Crystal record: MnSTe (Pca21)

The starting structure is that of MnS2 (Pa-3), with half of the S replaced by Te in one ordered arrangement.

We optimised the atoms and lattice with plane-wave PBEsol in Quantum ESPRESSO, keeping the symmetry. For comparison we relaxed it with the machine-learned potential MACE-MPA-0.

Computing times, on virtual CPUs of a shared server
Method | k-points | One run
PBEsol (Quantum ESPRESSO) | 6×6×6 | 4.1 min on 16 CPUs
HSE06 (VASP) | 3×3×3 | not given
MACE-MPA-0 | n/a | under 1 s on 1 CPU
One run is the wall time to compute the 12-atom cell from scratch, at fixed geometry with those k-points, plus any analysis of its bands, orbitals and charges, which differs between methods.

The density of states is a broadened average over interpolated bands, and can be 20% or more from the value at the Fermi level itself. The formation energy's elemental references include antiferromagnetic fcc Mn and the S8 molecule. The spins were started parallel, and another order may lie lower.

Property | Method and value
Formation energy (eV/atom) | PBEsol gives −0.282, MACE-MPA-0 gives −0.309
Spin moment per atom (μB) | PBEsol gives 0.36
Volume per atom (Å³) | PBEsol gives 17.01, MACE-MPA-0 gives 20.46
Bulk modulus (GPa) | MACE-MPA-0 gives 34
Density of states within 0.4 eV of E_F (states/eV per atom) | PBEsol gives 0.83

It has no band gap in PBEsol, and the states at the Fermi level are mainly Mn d.

At 0 K, MACE-MPA-0 finds no imaginary vibration at the zone centre.

The crystal is orthorhombic (Pca21). Its primitive cell in extended XYZ format, in Å:
12
Lattice="5.8928 0 0 0 5.8719 0 0 0 5.8992" pbc="T T T"
S 3.709 3.62 0.784
S 2.184 2.252 3.733
S 0.762 2.252 0.784
S 5.13 3.62 3.733
Mn 0.124 1.66 2.918
Mn 3.071 4.212 2.918
Mn 2.822 1.66 5.867
Mn 5.769 4.212 5.867
Te 5.132 0.752 5.147
Te 0.76 5.12 2.198
Te 2.186 5.12 5.147
Te 3.707 0.752 2.198